BaLaCoS4 (I4mm)

This crystal was derived from BaLaFeO4 (I4mm) by replacing Fe by Co, then replacing O by S.

How was it computed?
We optimised the atoms and lattice with plane-wave r2SCAN in our DFT code, keeping the symmetry. We then ran PBEsol+SOC (VASP) on the result. For comparison we relaxed it with PBEsol (our DFT code).

Computing times, on virtual CPUs of a shared AMD EPYC server
Method | k-points | One run
r2SCAN (our DFT code) | 9×9×9 | 97 s on 1 CPU
PBEsol (our DFT code) | 9×9×9 | 57 s on 1 CPU
PBEsol+SOC (VASP) | 9×9×9 | not given
r2SCAN (our DFT code, second run) | 9×9×9 | 59 s on 1 CPU
mBEEF (VASP) | 9×9×9 | not given
HSE06 (our DFT code) | 7×7×7 | 66 s on 6 CPUs
RPA@r2SCAN (VASP) | n/a | not given
PBEsol+DMFT (w2dynamics) | 8×8×8 | not given
One run is the wall time to compute the 7-atom cell from scratch, at fixed geometry with those k-points, plus any analysis of its bands, orbitals and charges, which differs between methods. The RPA's time for a cell covers about twenty starts of its program, on the primitive cell and several k-meshes, which count as one run. DMFT's k-points and times are for primitive cells, which can have fewer atoms, and one run covers its bands and all the iterations of its loop.

The properties listed below are for a state with no moment on Co. The formation energy's elemental references include the S8 molecule. The density of states is a broadened average over interpolated bands, and can be 20% or more from the value at the Fermi level itself.

What does the calculation predict?
Property | Method and value
Formation energy (eV/atom) | r2SCAN gives −1.686, PBEsol gives −1.528
Volume per atom (Å³) | r2SCAN gives 22.82, PBEsol gives 21.62
Bulk modulus (GPa) | PBEsol gives 66
Density of states at E_F (states/eV per atom) | r2SCAN gives 0.25, PBEsol gives 0.43, PBEsol+SOC gives 0.48
Shear modulus (GPa) | PBEsol gives 28
Debye temperature from elasticity (K) | PBEsol gives 281

It has no band gap in r2SCAN, and the states at the Fermi level are mainly S p and Co d. Dynamical mean-field theory (PBEsol+DMFT in w2dynamics; U = 8.1 eV and J = 0.88 eV on Co d; a static U of 3 eV on S p; no 4f states) describes the paramagnet at 600 K. Such results depend on U and J, and some true Mott insulators stay metals. The paramagnet is a Fermi liquid. It has a mass enhancement of 1.3 and no large unscreened d moment.

What is known of its stability?
At 0 K, r2SCAN finds no imaginary vibration at the zone centre, though the hybrid HSE06 in our DFT code finds it unstable, with imaginary vibration at the zone centre (down to 35i cm⁻¹). The RPA's numerical error is about 5 meV per atom in a crystal with a clear gap and 15 in one without (40 in a magnetic metal), or at times three times that, so it doesn't resolve smaller differences. Its formation energies count from magnetic elements whose own energies can be 0.1 to 0.2 eV per atom off. In RPA@r2SCAN (VASP), at the r2SCAN geometry, this crystal's formation energy from the elements is −1.666 eV/atom.

Where are the atoms?
The crystal is tetragonal (I4mm). Its primitive cell in extended XYZ format, in Å:
7
Lattice="0 -4.4052 0 -4.4052 0 0 2.2026 -2.2026 -8.2307" pbc="T T T"
S -2.203 -2.203 -0.838
S 0 -4.405 -3.152
S -2.203 -4.405 -5.743
S 0 -2.203 -5.743
Co 0 -4.405 -5.301
Ba -2.203 -2.203 -8.221
La -2.203 -2.203 -3.653